Relaxed structures: WO3

The amount of F in WO3 was varied, by putting it in place of one O atom (next to 1 W) in cells of 32 and 16 atoms. In each cell the atoms and the lattice relaxed.

F substituting for O (next to 1 W) in WO3 (P-421m), 4.17% F, relaxed in PBEsol:
32
Lattice="-0.0001 7.8328 0 5.3253 3.9164 5.3254 5.3253 3.9164 -5.3254" pbc="T T T"
W 5.32 4.18 -2.663
O 5.323 5.938 -2.663
W 5.32 8.096 -2.663
O 5.324 9.854 -2.663
O 3.991 3.938 -1.325
O 3.988 7.855 -1.328
O 6.661 7.853 -1.33
O 6.658 11.77 -1.327
W 2.668 3.694 0.01
O 2.683 5.846 0.022
W 2.657 7.61 0
W 7.993 7.61 -0.01
O 2.643 9.763 -0.018
O 8.009 9.763 -0.022
W 7.982 11.527 0
O 7.968 13.679 0.018
O 1.336 3.937 1.33
O 4.009 3.881 1.347
O 1.333 7.854 1.327
O 4.004 7.856 1.341
O 6.649 7.857 1.339
O 9.316 7.855 1.325
O 6.643 11.714 1.345
O 9.313 11.771 1.328
W 5.33 4.1 2.663
O 5.328 5.915 2.663
W 5.33 7.818 2.663
F 5.327 9.809 2.663
O 4.009 3.881 3.979
O 4.004 7.856 3.984
O 6.649 7.857 3.986
O 6.643 11.714 3.981

F substituting for O (next to 1 W) in WO3 (P-421m), 8.33% F, relaxed in PBEsol:
16
Lattice="-0.0004 3.8845 0 5.35 -0.0005 5.3489 5.35 -0.0005 -5.3489" pbc="T T T"
O 4.015 0.031 -4.003
W 5.424 0.236 -2.674
O 5.377 2.015 -2.674
O 4.015 0.031 -1.346
O 6.698 0.043 -1.321
W 2.688 3.736 -0.058
O 2.67 1.922 -0.033
O 8.02 1.922 0.033
W 8.038 3.736 0.058
O 1.348 0.043 1.321
O 4.014 3.85 1.346
O 6.651 3.849 1.367
W 5.309 0.013 2.674
F 5.315 1.941 2.674
O 4.014 3.85 4.003
O 6.651 3.849 3.982
